Trigonal Pb5ZnS3Se3 from first principles

Pb5ZnS3Se3 was modelled from Cd5ZnS3Se3 (R3; itself made from CdS by substitution) by replacing Cd by Pb.

Method
r2SCAN: meta-GGA DFT (our DFT code), gave the structure
HSE06: hybrid DFT (VASP), at the r2SCAN geometry
PBEsol: plane-wave DFT (our DFT code), relaxed for itself

Computing times, on virtual CPUs of a shared AMD EPYC server
Method | k-points | One run
r2SCAN (our DFT code) | 5×5×5 | 2.7 min on 1 CPU
PBEsol (our DFT code) | 5×5×5 | 1.8 min on 1 CPU
r2SCAN+rVV10+SOC (our DFT code) | 5×5×5 | 3 min on 6 CPUs
TASK (VASP) | 5×5×5 | not given
DD-RSH-CAM (VASP) | 3×3×3 | not given
HSE06 (VASP) | 3×3×3 | not given
One run is the wall time to compute the 12-atom cell from scratch, at fixed geometry with those k-points, plus any analysis of its bands, orbitals and charges, which differs between methods. One run of DD-RSH-CAM (VASP) leaves out the run for its permittivity.

The cell's proportions changed by 34% as it relaxed. A machine-learned potential finds that this structure, once disturbed, distorts and gains at least 82 meV per atom. Spin-orbit coupling is left out of the properties listed below, though the crystal holds Pb. The formation energy's elemental references include the S8 molecule.

Properties
Band gap (eV): r2SCAN gives 0.97, HSE06 gives 1.27, PBEsol gives 0.53
Formation energy (eV/atom): r2SCAN gives −0.527, PBEsol gives −0.383
Volume per atom (Å³): r2SCAN gives 32.46, PBEsol gives 31.19
Harmonic-mean electron mass (m_e): r2SCAN gives 0.546
Harmonic-mean hole mass (m_e): r2SCAN gives 0.73
Highest TO phonon at Γ (cm⁻¹): r2SCAN gives 223, PBEsol gives 215

In r2SCAN the gap is indirect; the valence edge is mainly Se p and Pb s. TASK in the program VASP disagrees on the band gap, giving 1.84 eV.

Stability
At 0 K, r2SCAN finds a vibration that is very soft or unstable, though PBEsol finds no imaginary vibration at the zone centre.

Structure
The crystal is trigonal, R3 (No. 146, hexagonal axes), with a = 8.535 Å, c = 18.523 Å. Its sites are S 9b (0.0527, 0.3842, 0.0252); Zn 3a (0, 0, 0.3342); Se 3a (0, 0, 0.8639), 3a (0, 0, 0.1951), 3a (0, 0, 0.5377); Pb 9b (0.0079, 0.3385, 0.1778), 3a (0, 0, 0.0178), 3a (0, 0, 0.6884).